Relaxed structures: TiIrSi2

Films of TiIrSi2 with (010) faces were cut to different thicknesses. Each has the bulk's composition, and bare surfaces. Indices refer to the conventional cell of the ordered crystal (P21/m). The in-plane lattice was held at the bulk's, and all atoms relaxed.

TiIrSi2 (P21/m), relaxed in PBE (SIESTA):
{"group": "P2_1/m", "cell": {"a": 4.694, "b": 4.028, "c": 6.211, "beta": 99.73}, "sites": [["Ir", "2e", 0.196, 0.25, 0.7966], ["Si", "2e", 0.1627, 0.75, 0.548], ["Si", "2e", 0.2608, 0.75, 0.0234], ["Ti", "2e", 0.317, 0.25, 0.3046]]}

The (010) surface of TiIrSi2 (P21/m), 4.0 Å film, relaxed in PBE (SIESTA):
8
Lattice="6.2106 -0.0098 0 -0.7862 4.6267 0 0 0 14.9962" pbc="T T F"
Si -0.498 3.533 6.162
Si 2.124 4.012 6.387
Ir 4.929 0.967 6.58
Ti 1.397 1.538 6.904
Ti 4.027 3.079 8.092
Ir 0.495 3.65 8.417
Si 3.3 0.605 8.609
Si 5.922 1.084 8.834

The (010) surface of TiIrSi2 (P21/m), 6.0 Å film, relaxed in PBE (SIESTA):
12
Lattice="6.2106 -0.0098 0 -0.7862 4.6267 0 0 0 16.9924" pbc="T T F"
Si 2.191 3.945 6.284
Si 5.517 3.44 6.388
Ir 4.834 0.942 6.611
Ti 1.504 1.545 6.681
Si 3.284 0.681 8.496
Si -0.097 0.909 8.496
Ti 3.761 3.096 8.496
Ir 0.716 3.663 8.496
Ti 1.504 1.545 10.312
Ir 4.834 0.942 10.381
Si 5.517 3.44 10.604
Si 2.191 3.945 10.708

The (010) surface of TiIrSi2 (P21/m), 8.0 Å film, relaxed in PBE (SIESTA):
16
Lattice="6.2106 -0.0098 0 -0.7862 4.6267 0 0 0 18.9886" pbc="T T F"
Si 2.254 3.935 6.256
Si 5.5 3.425 6.387
Ir 4.932 0.937 6.634
Ti 1.497 1.525 6.703
Si 3.318 0.706 8.413
Ti 3.743 3.113 8.524
Ir 0.735 3.698 8.47
Si -0.093 1.141 8.631
Si 5.518 3.476 10.358
Ir 4.689 0.919 10.519
Ti 1.681 1.504 10.464
Si 2.106 3.911 10.576
Ti 3.927 3.091 12.286
Ir 0.493 3.68 12.355
Si -0.075 1.192 12.602
Si 3.17 0.682 12.732
